Relaxed structures from a DFT study of C on O's site in ZrO2 (Pca21)

They can include metastable forms and reference structures, such as a clean host or a free molecule. Learned potentials proposed many of the starting structures, and made any amorphous part.

A periodic cell (CO63Zr32, charge +3, net moment 1 μB), relaxed in HSE06:
96
Lattice="10.5722 0 0 5.2861 -10.1442 0 5.2861 0 -10.1948" pbc="T T T"
Zr 16.02 -8.951 -10.185
Zr 18.602 -6.248 -10.165
Zr 15.982 -3.885 -10.176
Zr 13.362 -1.182 -10.155
Zr 8.047 -1.21 -10.149
O 9.242 -4.727 -8.951
O 14.695 -9.995 -8.893
O 19.949 -9.929 -8.878
O 11.942 -5.261 -8.939
O 17.243 -5.23 -8.882
O 14.601 -4.907 -8.901
O 12.018 -0.161 -8.89
O 6.714 -0.064 -8.922
O 16.6 -7.901 -8.41
O 13.935 -7.326 -8.432
O 11.27 -2.893 -8.389
O 5.991 -2.823 -8.372
O 13.926 -2.18 -8.357
O 8.707 -7.224 -8.344
O 8.588 -2.127 -8.292
O 11.316 -7.895 -7.954
Zr 10.336 -5.981 -7.762
Zr 13.228 -9.069 -7.686
Zr 18.333 -8.928 -7.631
Zr 15.669 -6.254 -7.634
Zr 13.036 -3.862 -7.641
Zr 7.689 -3.837 -7.617
Zr 5.108 -1.154 -7.604
Zr 10.446 -1.217 -7.617
C 11.121 -7.797 -6.601
O 11.75 -5.208 -6.366
O 14.454 -9.973 -6.331
O 9.121 -9.943 -6.301
O 6.41 -5.218 -6.334
O 9.108 -5.058 -6.345
O 14.393 -4.864 -6.344
O 6.562 -0.224 -6.337
O 11.772 -0.141 -6.339
O 12.35 -7.854 -5.961
O 7.258 -7.885 -5.856
O 15.061 -7.31 -5.856
O 7.209 -2.918 -5.764
O 12.476 -2.853 -5.846
O 4.569 -2.152 -5.803
O 9.839 -2.246 -5.838
Zr 16.03 -8.946 -5.053
Zr 10.728 -3.884 -5.051
Zr 5.4 -3.836 -5.056
Zr 8.116 -1.225 -5.086
Zr 13.332 -1.202 -5.061
Zr 7.914 -6.177 -5.001
Zr 13.421 -6.166 -5.045
Zr 10.707 -9.215 -4.919
O 14.651 -9.974 -3.805
O 11.988 -5.256 -3.801
O 6.669 -5.224 -3.773
O 9.328 -4.918 -3.811
O 14.625 -4.917 -3.804
O 6.719 -0.232 -3.783
O 12.007 -0.148 -3.789
O 9.323 -10.057 -3.72
O 8.722 -7.368 -3.465
O 11.306 -7.952 -3.354
O 6.039 -7.899 -3.281
O 13.936 -7.305 -3.31
O 11.279 -2.868 -3.29
O 3.342 -2.256 -3.276
O 8.642 -2.208 -3.274
O 5.972 -2.893 -3.221
Zr 10.396 -6.273 -2.55
Zr 7.763 -8.955 -2.5
Zr 13.039 -8.955 -2.529
Zr 5.089 -6.271 -2.496
Zr 7.761 -3.861 -2.511
Zr 13.02 -3.889 -2.504
Zr 10.393 -1.202 -2.539
Zr 5.086 -1.252 -2.448
O 6.487 -5.248 -1.267
O 3.82 -4.928 -1.263
O 9.123 -4.909 -1.265
O 1.17 -0.183 -1.265
O 9.085 -9.99 -1.21
O 14.415 -9.952 -1.243
O 11.738 -5.253 -1.246
O 6.47 -0.164 -1.244
O 12.468 -7.917 -0.764
O 9.786 -7.327 -0.828
O 7.142 -7.941 -0.686
O 4.548 -7.268 -0.673
O 1.885 -2.873 -0.718
O 7.18 -2.847 -0.725
O 4.512 -2.212 -0.691
O 9.821 -2.2 -0.729
Zr 5.384 -9.016 -0.058
Zr 8.091 -6.265 -0.008
Zr 5.444 -3.876 -0.037

A periodic cell (CO63Zr32, charge +3, net moment 1 μB), relaxed in DD-RSH-CAM:
96
Lattice="10.5722 0 0 5.2861 -10.1442 0 5.2861 0 -10.1948" pbc="T T T"
Zr 16.01 -8.941 -10.169
Zr 13.372 -6.272 -10.189
Zr 18.596 -6.256 -10.151
Zr 15.975 -3.878 -10.164
Zr 8.042 -1.215 -10.135
Zr 13.355 -1.191 -10.137
O 14.712 -10.006 -8.877
O 19.969 -9.951 -8.87
O 11.952 -5.252 -8.923
O 17.257 -5.216 -8.875
O 14.617 -4.924 -8.894
O 9.258 -4.741 -8.947
O 12.039 -0.142 -8.884
O 6.739 -0.041 -8.924
O 13.953 -7.348 -8.456
O 16.618 -7.881 -8.427
O 8.729 -7.24 -8.366
O 11.289 -2.871 -8.413
O 6.009 -2.804 -8.394
O 13.941 -2.204 -8.38
O 8.604 -2.148 -8.318
O 11.33 -7.879 -7.943
Zr 13.238 -9.067 -7.68
Zr 10.338 -5.977 -7.747
Zr 18.342 -8.921 -7.62
Zr 15.674 -6.257 -7.619
Zr 13.037 -3.859 -7.623
Zr 7.692 -3.836 -7.612
Zr 5.112 -1.163 -7.59
Zr 10.452 -1.222 -7.603
C 11.14 -7.801 -6.598
O 11.723 -5.182 -6.356
O 9.112 -9.957 -6.287
O 14.437 -9.997 -6.324
O 6.39 -5.205 -6.319
O 9.076 -5.084 -6.347
O 14.369 -4.886 -6.334
O 6.55 -0.224 -6.325
O 11.758 -0.123 -6.333
O 12.361 -7.848 -5.969
O 7.252 -7.865 -5.876
O 15.056 -7.329 -5.876
O 12.458 -2.825 -5.871
O 9.819 -2.269 -5.864
O 7.192 -2.901 -5.791
O 4.548 -2.178 -5.831
Zr 8.113 -1.234 -5.075
Zr 16.028 -8.944 -5.04
Zr 7.906 -6.182 -4.981
Zr 13.422 -6.176 -5.022
Zr 10.723 -3.874 -5.033
Zr 5.396 -3.831 -5.042
Zr 13.332 -1.205 -5.046
Zr 10.716 -9.214 -4.91
O 14.677 -9.992 -3.796
O 6.69 -5.2 -3.761
O 12.012 -5.234 -3.793
O 9.349 -4.936 -3.807
O 14.649 -4.94 -3.799
O 6.746 -0.205 -3.78
O 12.034 -0.127 -3.784
O 9.353 -10.074 -3.713
O 8.729 -7.382 -3.476
O 11.32 -7.935 -3.372
O 6.057 -7.872 -3.308
O 13.955 -7.322 -3.325
O 5.989 -2.863 -3.251
O 11.298 -2.844 -3.313
O 3.359 -2.279 -3.3
O 8.657 -2.231 -3.297
Zr 7.769 -8.947 -2.492
Zr 13.041 -8.946 -2.516
Zr 5.097 -6.275 -2.482
Zr 10.4 -6.28 -2.546
Zr 7.761 -3.851 -2.498
Zr 13.022 -3.881 -2.491
Zr 10.392 -1.211 -2.531
Zr 5.09 -1.256 -2.435
O 6.462 -5.226 -1.253
O 3.793 -4.949 -1.258
O 9.097 -4.927 -1.258
O 1.141 -0.163 -1.266
O 9.058 -10.01 -1.201
O 14.391 -9.97 -1.23
O 11.712 -5.236 -1.237
O 6.444 -0.142 -1.238
O 9.766 -7.345 -0.851
O 12.446 -7.897 -0.783
O 7.155 -2.821 -0.752
O 9.798 -2.223 -0.756
O 7.119 -7.923 -0.705
O 4.529 -7.294 -0.703
O 12.438 -2.85 -0.741
O 4.486 -2.238 -0.719
Zr 5.372 -9.021 -0.053
Zr 5.438 -3.867 -0.019
